Relaxed structures: CoPt3Ni2Si3

In CoPt3Ni2Si3, every Pt atom was replaced by Zr, Ru or Ir. Each began in the structure of CoPt3Ni2Si3, and the atoms and the lattice relaxed within its symmetry.

CoRu3Ni2Si3 (P3m1), held on the lattice of CoPt3Ni2Si3, spin-polarized, relaxed in PBE (VASP):
{"group": "P3m1", "cell": {"a": 3.456, "c": 12.83}, "sites": [["Co", "1a", 0, 0, 0.0001], ["Ni", "1b", "1/3", "2/3", 0.3216], ["Ni", "1c", "2/3", "1/3", 0.6684], ["Ru", "1b", "1/3", "2/3", 0.1134], ["Ru", "1c", "2/3", "1/3", 0.4569], ["Ru", "1c", "2/3", "1/3", 0.8802], ["Si", "1a", 0, 0, 0.2269], ["Si", "1a", 0, 0, 0.7746], ["Si", "1b", "1/3", "2/3", 0.5579]]}
